Relaxed structures: NbMoS2Se2

In NbMoS2Se2, one Se atom in 8 (next to 3 Mo) was replaced by Cl, As or Sb. All runs used one cell of 24 atoms, in which the atoms and the lattice relaxed.

Cl substituting for Se (next to 3 Mo) in NbMoS2Se2 (P3m1), 1 in 8, relaxed in PBE+D3(BJ) (VASP):
{"group": "P3m1", "cell": {"a": 6.551, "c": 12.148}, "sites": [["Cl", "1c", "2/3", "1/3", 0.3804], ["Mo", "1a", 0, 0, 0.2468], ["Mo", "3d", 0.5, 0, 0.249], ["Nb", "1c", "2/3", "1/3", 0.7412], ["Nb", "3d", 0.1665, 0.333, 0.742], ["S", "1a", 0, 0, 0.6138], ["S", "1c", "2/3", "1/3", 0.1244], ["S", "3d", 0.0006, 0.5003, 0.6138], ["S", "3d", 0.1691, 0.3381, 0.1237], ["Se", "1a", 0, 0, 0.8862], ["Se", "3d", 0.166, 0.332, 0.3883], ["Se", "3d", 0.5001, 0.0003, 0.8856]]}

As substituting for Se (next to 3 Mo) in NbMoS2Se2 (P3m1), 1 in 8, relaxed in PBE+D3(BJ) (VASP):
{"group": "P3m1", "cell": {"a": 6.581, "c": 12.153}, "sites": [["As", "1c", "2/3", "1/3", 0.3866], ["Mo", "1a", 0, 0, 0.2454], ["Mo", "3d", 0.5001, 0.0002, 0.2445], ["Nb", "1c", "2/3", "1/3", 0.7455], ["Nb", "3d", 0.1681, 0.3362, 0.7427], ["S", "1a", 0, 0, 0.6172], ["S", "1c", "2/3", "1/3", 0.124], ["S", "3d", 0.1656, 0.3313, 0.1233], ["S", "3d", 0.502, 0.004, 0.616], ["Se", "1a", 0, 0, 0.886], ["Se", "3d", 0.001, 0.5005, 0.8882], ["Se", "3d", 0.167, 0.3339, 0.3836]]}

Sb substituting for Se (next to 3 Mo) in NbMoS2Se2 (P3m1), 1 in 8, relaxed in PBE+D3(BJ) (VASP):
{"group": "P3m1", "cell": {"a": 6.592, "c": 12.214}, "sites": [["Mo", "1a", 0, 0, 0.2427], ["Mo", "3d", 0.0026, 0.5013, 0.2418], ["Nb", "1c", "2/3", "1/3", 0.7477], ["Nb", "3d", 0.167, 0.3341, 0.7428], ["S", "1a", 0, 0, 0.6172], ["S", "1c", "2/3", "1/3", 0.1247], ["S", "3d", 0.166, 0.3321, 0.121], ["S", "3d", 0.5026, 0.0052, 0.6178], ["Sb", "1c", "2/3", "1/3", 0.4066], ["Se", "1a", 0, 0, 0.8859], ["Se", "3d", 0.0019, 0.501, 0.8877], ["Se", "3d", 0.1667, 0.3334, 0.3807]]}
